Relaxed structures: Hf2NiC

Films of Hf2NiC with (001) faces were cut to different thicknesses. Each has the bulk's composition, and bare surfaces. Indices refer to the conventional cell of the ordered crystal (Cmcm). The in-plane lattice was held at the bulk's, and all atoms relaxed.

The (001) surface of Hf2NiC (Cmcm), 5.1 Å film, relaxed in r2SCAN:
12
Lattice="10.2817 -0.005 0 -0.5415 3.2978 0 0 0 16.3743" pbc="T T F"
Ni 9.275 1.523 6.404
Hf 1.708 0.281 6.471
C 3.822 0.628 6.601
Hf 5.988 0.983 6.68
Ni 0.612 1.794 8.187
Hf 3.532 2.273 8.187
C 5.824 2.65 8.187
Hf 8.206 3.041 8.187
Hf 5.988 0.983 9.694
C 3.822 0.628 9.773
Hf 1.708 0.281 9.904
Ni 9.275 1.523 9.97

The (001) surface of Hf2NiC (Cmcm), 5.1 Å film, relaxed in PBEsol:
12
Lattice="10.2322 0 0 -0.5373 3.2723 0 0 0 16.3743" pbc="T T F"
Ni 9.225 1.515 6.402
Hf 1.695 0.278 6.489
C 3.806 0.625 6.605
Hf 5.972 0.981 6.688
Ni 0.589 1.777 8.187
Hf 3.523 2.259 8.187
C 5.808 2.634 8.187
Hf 8.167 3.021 8.187
Hf 5.972 0.981 9.686
C 3.806 0.625 9.769
Hf 1.695 0.278 9.886
Ni 9.225 1.515 9.972

The (001) surface of Hf2NiC (Cmcm), 6.7 Å film, relaxed in r2SCAN:
16
Lattice="10.2817 -0.005 0 -0.5415 3.2978 0 0 0 18.0614" pbc="T T F"
Ni 9.342 1.534 6.25
Hf 1.673 0.275 6.525
Hf 5.939 0.975 6.691
C 3.802 0.624 6.775
C 5.879 2.659 8.033
Hf 8.244 3.047 8.014
Ni 0.59 1.79 8.153
Hf 3.537 2.274 8.215
Hf 6.204 1.019 9.847
Ni 9.15 1.503 9.908
Hf 1.496 0.246 10.048
C 3.861 0.634 10.029
C 5.938 2.668 11.286
Hf 3.801 2.318 11.37
Hf 8.067 3.018 11.537
Ni 0.399 1.759 11.812

The (001) surface of Hf2NiC (Cmcm), 6.7 Å film, relaxed in PBEsol:
16
Lattice="10.2322 0 0 -0.5373 3.2723 0 0 0 18.0614" pbc="T T F"
Ni 9.303 1.528 6.267
Hf 1.666 0.274 6.532
Hf 5.914 0.971 6.702
C 3.786 0.622 6.778
Hf 8.19 3.025 8.027
C 5.852 2.641 8.056
Ni 0.579 1.775 8.16
Hf 3.526 2.259 8.227
Hf 6.169 1.013 9.834
Ni 9.116 1.497 9.901
Hf 1.504 0.247 10.035
C 3.842 0.631 10.006
C 5.909 2.651 11.284
Hf 3.78 2.301 11.359
Hf 8.029 2.999 11.529
Ni 0.392 1.745 11.795

The (001) surface of Hf2NiC (Cmcm), 8.4 Å film, relaxed in r2SCAN:
20
Lattice="10.2817 -0.005 0 -0.5415 3.2978 0 0 0 19.7486" pbc="T T F"
Ni 9.077 1.491 6.269
Hf 1.812 0.298 6.408
C 3.878 0.637 6.678
Hf 5.999 0.985 6.738
Ni 0.568 1.787 7.954
Hf 8.204 3.041 8.055
C 5.881 2.659 8.164
Hf 3.583 2.282 8.251
Hf 1.537 0.252 9.874
C 3.801 0.624 9.874
Hf 6.134 1.007 9.874
Ni 9.245 1.518 9.874
Hf 3.583 2.282 11.498
C 5.881 2.659 11.584
Hf 8.204 3.041 11.694
Ni 0.568 1.787 11.794
Hf 5.999 0.985 13.011
C 3.878 0.637 13.07
Hf 1.812 0.298 13.341
Ni 9.077 1.491 13.48

The (001) surface of Hf2NiC (Cmcm), 8.4 Å film, relaxed in PBEsol:
20
Lattice="10.2322 0 0 -0.5373 3.2723 0 0 0 19.7486" pbc="T T F"
Ni 9.074 1.49 6.284
Hf 1.78 0.292 6.425
C 3.852 0.632 6.688
Hf 5.974 0.981 6.754
Ni 0.556 1.772 7.983
Hf 8.155 3.019 8.07
C 5.854 2.642 8.181
Hf 3.567 2.266 8.259
Hf 1.54 0.253 9.874
C 3.786 0.622 9.874
Hf 6.105 1.002 9.874
Ni 9.205 1.512 9.874
Hf 3.567 2.266 11.489
C 5.854 2.642 11.567
Hf 8.155 3.019 11.678
Ni 0.556 1.772 11.766
Hf 5.974 0.981 12.994
C 3.852 0.632 13.06
Hf 1.78 0.292 13.324
Ni 9.074 1.49 13.465
